Relaxed structures from a DFT study of Au on In's site in InP (F-43m)

They can include metastable forms, forms that only their symmetry keeps from distorting, and reference structures, such as a clean host or a free molecule. Many lattices were held, and may come from another functional.

A supercell with the defect (1 Au, 31 In and 32 P atoms, charge -2), relaxed in r2SCAN:
64
Lattice="0 11.8937 0 -11.8937 0 0 0 0 11.8937" pbc="T T T"
In -5.946 0 0
Au 0 -0.001 0
In -5.946 5.946 -0.001
In 0.001 5.947 -0.001
In -8.962 2.93 0.05
In -2.93 8.963 0.051
P -10.479 1.413 1.413
P -1.413 10.48 1.413
P -4.443 1.484 1.484
P -1.483 4.443 1.484
P -7.433 4.459 1.484
P -10.409 7.449 1.484
P -4.459 7.433 1.484
P -7.449 10.409 1.484
In -8.962 0.05 2.93
In -11.842 2.93 2.93
In -0.05 8.962 2.931
In -2.93 11.842 2.93
In -5.942 2.964 2.964
In -2.964 5.943 2.964
In -8.928 5.95 2.964
In -5.95 8.929 2.964
P -1.483 1.484 4.443
P -10.409 10.409 4.444
P -7.433 1.484 4.459
P -10.408 4.459 4.459
P -4.457 4.458 4.458
P -7.435 7.435 4.458
P -1.484 7.433 4.46
P -4.459 10.408 4.459
In -5.946 -0.001 5.946
In 0.001 0 5.946
In -2.963 2.964 5.943
In -11.892 5.946 5.946
In -5.946 5.946 5.946
In -8.929 8.929 5.943
In -8.928 2.964 5.95
In -2.963 8.929 5.95
P -10.409 1.484 7.449
P -4.459 1.484 7.433
P -7.435 4.458 7.435
P -1.483 4.459 7.433
P -10.409 7.434 7.434
P -4.457 7.435 7.435
P -7.433 10.409 7.434
P -1.483 10.409 7.449
In -5.95 2.964 8.929
In -8.928 5.943 8.929
In -2.963 5.95 8.929
In -5.943 8.929 8.929
In -2.93 0.051 8.963
In -0.05 2.931 8.963
In -11.842 8.963 8.963
In -8.962 11.843 8.963
P -7.449 1.484 10.409
P -10.409 4.444 10.409
P -4.459 4.459 10.409
P -7.433 7.434 10.409
P -1.483 7.45 10.409
P -4.443 10.409 10.409
P -1.413 1.413 10.48
P -10.48 10.48 10.48
In -2.93 2.93 11.842
In -8.963 8.963 11.842

A supercell with the defect (1 Au, 107 In and 108 P atoms, charge -2), relaxed in r2SCAN:
216
Lattice="0 17.8406 0 -17.8406 0 0 0 0 17.8406" pbc="T T T"
In -11.922 -0.001 0.001
In -5.919 0.001 -0.001
Au -0.001 0 0.001
In -8.921 2.967 0
In -11.9 5.941 0.006
In -0.001 5.919 0.001
In -14.874 8.92 0
In -8.92 8.92 0.002
In -2.967 8.921 0
In -5.941 11.9 0.005
In 0.001 11.922 -0.001
In -8.92 14.874 0
In -14.917 2.923 0.057
In -2.924 14.917 0.051
P -16.432 1.408 1.414
P -1.408 16.433 1.408
P -10.414 1.485 1.485
P -4.436 1.485 1.483
P -1.485 4.436 1.485
P -13.383 4.458 1.484
P -7.431 4.457 1.487
P -16.356 7.427 1.485
P -10.407 7.434 1.488
P -4.456 7.431 1.487
P -13.384 10.41 1.487
P -7.433 10.407 1.487
P -1.484 10.414 1.484
P -16.355 13.405 1.483
P -10.41 13.384 1.487
P -4.456 13.384 1.481
P -13.405 16.356 1.485
P -7.427 16.357 1.484
In -14.912 0.055 2.928
In -17.786 2.928 2.928
In -0.051 14.917 2.924
In -2.924 17.79 2.924
In -8.92 0 2.967
In -11.902 2.975 2.975
In -5.928 2.959 2.958
In -14.866 5.938 2.975
In -8.918 5.943 2.971
In -2.959 5.928 2.958
In -11.898 8.923 2.97
In -5.942 8.919 2.97
In 0 8.921 2.967
In -14.882 11.913 2.959
In -8.921 11.899 2.97
In -2.972 11.905 2.972
In -11.912 14.882 2.959
In -5.935 14.868 2.972
P -1.483 1.486 4.436
P -16.355 16.357 4.436
P -13.38 1.484 4.461
P -7.43 1.487 4.456
P -16.357 4.461 4.461
P -10.405 4.461 4.461
P -4.457 4.457 4.457
P -13.38 7.436 4.461
P -7.432 7.433 4.459
P -1.487 7.431 4.456
P -16.354 10.411 4.457
P -10.407 10.409 4.459
P -4.459 10.407 4.459
P -13.383 13.383 4.457
P -7.433 13.382 4.458
P -1.481 13.384 4.456
P -10.41 16.354 4.456
P -4.456 16.36 4.456
In -11.897 0.004 5.943
In 0.001 0.001 5.919
In -14.866 2.975 5.939
In -8.918 2.97 5.943
In -2.959 2.959 5.928
In -17.836 5.943 5.943
In -11.895 5.946 5.946
In -5.942 5.942 5.942
In -14.871 8.923 5.943
In -8.92 8.921 5.944
In -2.97 8.919 5.942
In -11.899 11.899 5.942
In -5.944 11.897 5.944
In -0.005 11.9 5.941
In -14.882 14.882 5.928
In -8.921 14.871 5.942
In -2.972 14.868 5.935
In -5.941 17.836 5.941
P -16.355 1.485 7.428
P -10.405 1.487 7.436
P -4.457 1.487 7.43
P -13.38 4.461 7.436
P -7.432 4.46 7.432
P -1.487 4.457 7.431
P -16.354 7.435 7.436
P -10.406 7.434 7.434
P -4.459 7.433 7.432
P -13.381 10.408 7.432
P -7.432 10.408 7.432
P -1.487 10.407 7.433
P -16.354 13.384 7.43
P -10.407 13.382 7.431
P -4.459 13.382 7.433
P -13.384 16.354 7.431
P -7.433 16.354 7.433
P -1.484 16.357 7.427
In -14.874 0 8.921
In -2.967 0 8.92
In -11.898 2.969 8.923
In -5.943 2.97 8.918
In 0 2.967 8.921
In -14.871 5.942 8.923
In -8.921 5.944 8.921
In -2.97 5.943 8.918
In -11.897 8.92 8.921
In -5.944 8.921 8.92
In -0.002 8.92 8.92
In -14.871 11.897 8.918
In -8.92 11.897 8.92
In -2.97 11.899 8.921
In -11.898 14.87 8.918
In -5.942 14.871 8.921
In 0 14.874 8.92
In -8.92 17.838 8.92
P -13.385 1.486 10.411
P -7.436 1.487 10.405
P -1.485 1.485 10.414
P -16.354 4.456 10.412
P -10.409 4.459 10.409
P -4.461 4.461 10.405
P -13.382 7.432 10.409
P -7.434 7.434 10.406
P -1.488 7.434 10.406
P -16.354 10.405 10.405
P -10.406 10.407 10.406
P -4.459 10.409 10.407
P -13.38 13.38 10.405
P -7.432 13.382 10.407
P -1.487 13.384 10.41
P -16.356 16.355 10.414
P -10.407 16.353 10.407
P -4.456 16.354 10.41
In -5.943 0.004 11.897
In -0.001 -0.001 11.922
In -14.884 2.956 11.915
In -8.923 2.969 11.898
In -2.975 2.975 11.903
In -11.901 5.939 11.901
In -5.946 5.946 11.895
In -0.006 5.941 11.9
In -14.871 8.917 11.898
In -8.921 8.92 11.897
In -2.97 8.923 11.898
In -17.836 11.897 11.897
In -11.895 11.895 11.895
In -5.941 11.899 11.899
In -14.866 14.866 11.903
In -8.918 14.87 11.898
In -2.958 14.882 11.912
In -11.9 17.834 11.9
P -16.359 1.482 13.407
P -10.412 1.486 13.385
P -4.461 1.484 13.38
P -13.386 4.455 13.386
P -7.436 4.461 13.38
P -1.484 4.458 13.383
P -16.354 7.429 13.385
P -10.409 7.432 13.382
P -4.461 7.436 13.38
P -13.38 10.404 13.38
P -7.432 10.408 13.381
P -1.487 10.41 13.384
P -16.357 13.38 13.38
P -10.405 13.38 13.38
P -4.457 13.384 13.383
P -13.383 16.357 13.383
P -7.431 16.354 13.384
P -1.485 16.356 13.405
In -8.921 0 14.874
In -2.928 0.055 14.912
In -0.057 2.924 14.917
In -11.915 2.956 14.884
In -5.939 2.975 14.866
In -14.884 5.926 14.884
In -8.924 5.942 14.871
In -2.975 5.938 14.866
In -11.898 8.917 14.871
In -5.943 8.923 14.871
In 0 8.92 14.874
In -14.866 11.902 14.866
In -8.918 11.897 14.871
In -2.959 11.913 14.882
In -17.786 14.913 14.913
In -11.903 14.866 14.866
In -5.928 14.882 14.882
In -14.917 17.784 14.917
P -1.415 1.408 16.432
P -13.408 1.482 16.359
P -7.428 1.485 16.355
P -16.359 4.433 16.359
P -10.412 4.456 16.354
P -4.461 4.461 16.357
P -13.385 7.429 16.354
P -7.436 7.435 16.354
P -1.485 7.427 16.356
P -16.356 10.413 16.356
P -10.405 10.405 16.354
P -4.456 10.411 16.354
P -13.38 13.38 16.357
P -7.43 13.384 16.354
P -1.483 13.405 16.355
P -16.432 16.426 16.432
P -10.414 16.355 16.356
P -4.436 16.357 16.355
In -2.928 2.928 17.786
In -5.943 5.943 17.836
In -11.897 11.897 17.836
In -14.912 14.913 17.786

A supercell with the defect (1 Au, 31 In and 32 P atoms, charge -2), relaxed in HSE06 with r2SCAN's correction to the forces for the k-mesh:
64
Lattice="0 11.8446 0 -11.8446 0 0 0 0 11.8446" pbc="T T T"
In -5.924 0 0.001
Au -0.002 -0.001 0.001
In -8.925 2.92 0.049
In -5.923 5.921 -0.001
In -0.001 5.921 0.001
In -2.923 8.923 0.051
P -10.425 1.419 1.416
P -1.419 10.425 1.419
P -4.427 1.479 1.478
P -7.401 4.444 1.477
P -1.478 4.428 1.478
P -10.366 7.419 1.478
P -4.443 7.402 1.478
P -7.417 10.367 1.478
In -8.926 0.048 2.921
In -11.797 2.919 2.921
In -0.051 8.923 2.923
In -2.922 11.794 2.922
In -5.921 2.952 2.954
In -8.893 5.924 2.953
In -2.954 5.918 2.954
In -5.926 8.891 2.954
P -7.402 1.478 4.441
P -1.478 1.479 4.426
P -10.366 4.442 4.44
P -4.439 4.441 4.439
P -7.405 7.406 4.439
P -1.478 7.402 4.443
P -10.366 10.367 4.427
P -4.442 10.367 4.442
In -5.923 0 5.923
In -0.001 -0.001 5.924
In -8.892 2.953 5.925
In -2.954 2.952 5.921
In -5.923 5.922 5.923
In 0.001 5.921 5.923
In -8.893 8.891 5.921
In -2.954 8.891 5.927
P -10.365 1.48 7.416
P -4.441 1.479 7.402
P -7.403 4.442 7.403
P -1.477 4.444 7.401
P -10.366 7.404 7.402
P -4.439 7.406 7.405
P -7.401 10.368 7.401
P -1.478 10.367 7.417
In -2.921 0.048 8.926
In -0.049 2.92 8.925
In -5.925 2.953 8.892
In -8.892 5.92 8.892
In -2.953 5.924 8.892
In -11.797 8.924 8.926
In -5.921 8.891 8.893
In -8.925 11.795 8.925
P -1.417 1.42 10.425
P -7.416 1.48 10.364
P -10.364 4.429 10.365
P -4.44 4.443 10.366
P -7.402 7.404 10.366
P -1.478 7.418 10.366
P -10.426 10.428 10.426
P -4.427 10.367 10.366
In -2.921 2.919 11.797
In -8.926 8.924 11.797

A supercell with the defect (1 Au, 31 In and 32 P atoms, charge -2), relaxed in PBEsol with r2SCAN's correction to the forces for the k-mesh:
64
Lattice="0 11.8636 0 -11.8636 0 0 0 0 11.8636" pbc="T T T"
In -5.932 0 0
In -5.932 5.931 0
In 0 5.931 0
In -8.944 2.92 0.056
In -2.923 8.941 0.054
P -10.465 1.399 1.402
P -1.396 10.468 1.396
P -4.43 1.481 1.48
P -7.415 4.449 1.479
P -1.479 4.432 1.479
P -10.383 7.434 1.48
P -4.446 7.418 1.478
P -7.432 10.385 1.479
In -8.941 0.051 2.925
In -11.812 2.922 2.925
In -0.054 8.941 2.923
In -2.922 11.809 2.922
In -5.929 2.957 2.958
In -8.907 5.935 2.958
In -2.957 5.927 2.957
In -5.936 8.906 2.957
P -7.415 1.482 4.448
P -1.48 1.481 4.43
P -10.382 4.448 4.447
P -4.445 4.448 4.445
P -7.416 7.419 4.445
P -1.479 7.418 4.446
P -10.383 10.384 4.43
P -4.446 10.385 4.446
In -5.932 0 5.932
In 0 0 5.932
In -8.908 2.956 5.939
In -2.958 2.956 5.929
In -5.932 5.932 5.932
In 0 5.932 5.932
In -8.907 8.906 5.929
In -2.957 8.907 5.937
P -10.384 1.48 7.434
P -4.448 1.482 7.415
P -7.416 4.448 7.416
P -1.479 4.449 7.415
P -10.382 7.417 7.415
P -4.445 7.419 7.416
P -7.415 10.385 7.415
P -1.479 10.385 7.432
In -2.926 0.052 8.941
In -0.056 2.92 8.944
In -5.939 2.956 8.908
In -8.908 5.925 8.908
In -2.958 5.935 8.907
In -11.813 8.939 8.941
In -5.929 8.906 8.907
In -8.944 11.807 8.944
P -7.434 1.48 10.383
P -10.383 4.43 10.383
P -4.447 4.449 10.381
P -7.415 7.416 10.382
P -1.48 7.434 10.383
P -4.43 10.384 10.383
P -1.402 1.399 10.464
P -10.465 10.462 10.465
In -2.925 2.923 11.813
In -8.941 8.939 11.813
Au 0.001 0.002 11.862
